Relaxed structures: RuCo2Ni

In RuCo2Ni, every Co atom was replaced by Rh or Ir. Each began in the structure of RuCo2Ni, and the atoms and the lattice relaxed within its symmetry.

RuRh2Ni (P3m1), held on the lattice of RuCo2Ni, relaxed in PBEsol (VASP):
{"group": "P3m1", "cell": {"a": 2.55, "c": 7.987}, "sites": [["Ni", "1a", 0, 0, 0.3725], ["Rh", "1a", 0, 0, 0.8779], ["Rh", "1c", "2/3", "1/3", 0.6148], ["Ru", "1c", "2/3", "1/3", 0.1348]]}
